Relaxed structures: Ta4AuC2P

In Ta4AuC2P, every Ta atom was replaced by V or Hf. Each began in the structure of Ta4AuC2P, and the atoms and the lattice relaxed within its symmetry.

Ta4AuC2P (P-6m2), relaxed in LDA (GPAW):
{"group": "P-6m2", "cell": {"a": 3.191, "c": 12.373}, "sites": [["Au", "1e", "2/3", "1/3", 0], ["C", "2h", "1/3", "2/3", 0.2638], ["P", "1b", 0, 0, 0.5], ["Ta", "2g", 0, 0, 0.1752], ["Ta", "2i", "2/3", "1/3", 0.3615]]}

Ta4AuC2P (P-6m2), relaxed in OFR2 (VASP):
{"group": "P-6m2", "cell": {"a": 3.229, "c": 12.436}, "sites": [["Au", "1e", "2/3", "1/3", 0], ["C", "2h", "1/3", "2/3", 0.2635], ["P", "1b", 0, 0, 0.5], ["Ta", "2g", 0, 0, 0.1746], ["Ta", "2i", "2/3", "1/3", 0.3618]]}

Ta4AuC2P (P-6m2), relaxed in r2SCAN+SOC (our DFT code):
{"group": "P-6m2", "cell": {"a": 3.232, "c": 12.463}, "sites": [["Au", "1e", "2/3", "1/3", 0], ["C", "2h", "1/3", "2/3", 0.2637], ["P", "1b", 0, 0, 0.5], ["Ta", "2g", 0, 0, 0.1752], ["Ta", "2i", "2/3", "1/3", 0.3618]]}

Ta4AuC2P (P-6m2), relaxed in HSE06 (our DFT code):
{"group": "P-6m2", "cell": {"a": 3.224, "c": 12.478}, "sites": [["Au", "1e", "2/3", "1/3", 0], ["C", "2h", "1/3", "2/3", 0.2644], ["P", "1b", 0, 0, 0.5], ["Ta", "2g", 0, 0, 0.1762], ["Ta", "2i", "2/3", "1/3", 0.3619]]}

V4AuC2P (P-6m2), relaxed in PBEsol (our DFT code):
{"group": "P-6m2", "cell": {"a": 2.971, "c": 12.001}, "sites": [["Au", "1e", "2/3", "1/3", 0], ["C", "2h", "1/3", "2/3", 0.2684], ["P", "1b", 0, 0, 0.5], ["V", "2g", 0, 0, 0.1846], ["V", "2i", "2/3", "1/3", 0.3625]]}

V4AuC2P (P-6m2), relaxed in r2SCAN+SOC (our DFT code):
{"group": "P-6m2", "cell": {"a": 3.006, "c": 11.97}, "sites": [["Au", "1e", "2/3", "1/3", 0], ["C", "2h", "1/3", "2/3", 0.2677], ["P", "1b", 0, 0, 0.5], ["V", "2g", 0, 0, 0.1846], ["V", "2i", "2/3", "1/3", 0.3629]]}

V4AuC2P (P-6m2), relaxed in HSE06 (our DFT code):
{"group": "P-6m2", "cell": {"a": 2.978, "c": 11.98}, "sites": [["Au", "1e", "2/3", "1/3", 0], ["C", "2h", "1/3", "2/3", 0.2694], ["P", "1b", 0, 0, 0.5], ["V", "2g", 0, 0, 0.1879], ["V", "2i", "2/3", "1/3", 0.3642]]}

Hf4AuC2P (P-6m2), relaxed in LDA (GPAW):
{"group": "P-6m2", "cell": {"a": 3.3, "c": 12.811}, "sites": [["Au", "1e", "2/3", "1/3", 0], ["C", "2h", "1/3", "2/3", 0.2643], ["Hf", "2g", 0, 0, 0.167], ["Hf", "2i", "2/3", "1/3", 0.3624], ["P", "1b", 0, 0, 0.5]]}

Hf4AuC2P (P-6m2), relaxed in OFR2 (VASP):
{"group": "P-6m2", "cell": {"a": 3.341, "c": 12.833}, "sites": [["Au", "1e", "2/3", "1/3", 0], ["C", "2h", "1/3", "2/3", 0.2649], ["Hf", "2g", 0, 0, 0.1663], ["Hf", "2i", "2/3", "1/3", 0.3632], ["P", "1b", 0, 0, 0.5]]}

Hf4AuC2P (P-6m2), relaxed in r2SCAN+SOC (our DFT code):
{"group": "P-6m2", "cell": {"a": 3.36, "c": 12.866}, "sites": [["Au", "1e", "2/3", "1/3", 0], ["C", "2h", "1/3", "2/3", 0.2653], ["Hf", "2g", 0, 0, 0.1666], ["Hf", "2i", "2/3", "1/3", 0.3635], ["P", "1b", 0, 0, 0.5]]}

Hf4AuC2P (P-6m2), relaxed in HSE06 (our DFT code):
{"group": "P-6m2", "cell": {"a": 3.359, "c": 12.943}, "sites": [["Au", "1e", "2/3", "1/3", 0], ["C", "2h", "1/3", "2/3", 0.2663], ["Hf", "2g", 0, 0, 0.1682], ["Hf", "2i", "2/3", "1/3", 0.364], ["P", "1b", 0, 0, 0.5]]}

V4AuC2P (P-6m2), held on the lattice of Ta4AuC2P, relaxed in r2SCAN (our DFT code):
{"group": "P-6m2", "cell": {"a": 3.234, "c": 12.476}, "sites": [["Au", "1e", "2/3", "1/3", 0], ["C", "2h", "1/3", "2/3", 0.2741], ["P", "1b", 0, 0, 0.5], ["V", "2g", 0, 0, 0.1994], ["V", "2i", "2/3", "1/3", 0.3643]]}

V4AuC2P (P-6m2), held on the lattice of Ta4AuC2P, relaxed in PBEsol (our DFT code):
{"group": "P-6m2", "cell": {"a": 3.21, "c": 12.452}, "sites": [["Au", "1e", "2/3", "1/3", 0], ["C", "2h", "1/3", "2/3", 0.2745], ["P", "1b", 0, 0, 0.5], ["V", "2g", 0, 0, 0.1986], ["V", "2i", "2/3", "1/3", 0.3641]]}

V4AuC2P (P-6m2), held on the lattice of Ta4AuC2P, relaxed in r2SCAN+SOC (our DFT code):
{"group": "P-6m2", "cell": {"a": 3.232, "c": 12.461}, "sites": [["Au", "1e", "2/3", "1/3", 0], ["C", "2h", "1/3", "2/3", 0.2734], ["P", "1b", 0, 0, 0.5], ["V", "2g", 0, 0, 0.1981], ["V", "2i", "2/3", "1/3", 0.3639]]}

V4AuC2P (P-6m2), held on the lattice of Ta4AuC2P, relaxed in HSE06 (our DFT code):
{"group": "P-6m2", "cell": {"a": 3.224, "c": 12.478}, "sites": [["Au", "1e", "2/3", "1/3", 0], ["C", "2h", "1/3", "2/3", 0.2779], ["P", "1b", 0, 0, 0.5], ["V", "2g", 0, 0, 0.2056], ["V", "2i", "2/3", "1/3", 0.3663]]}
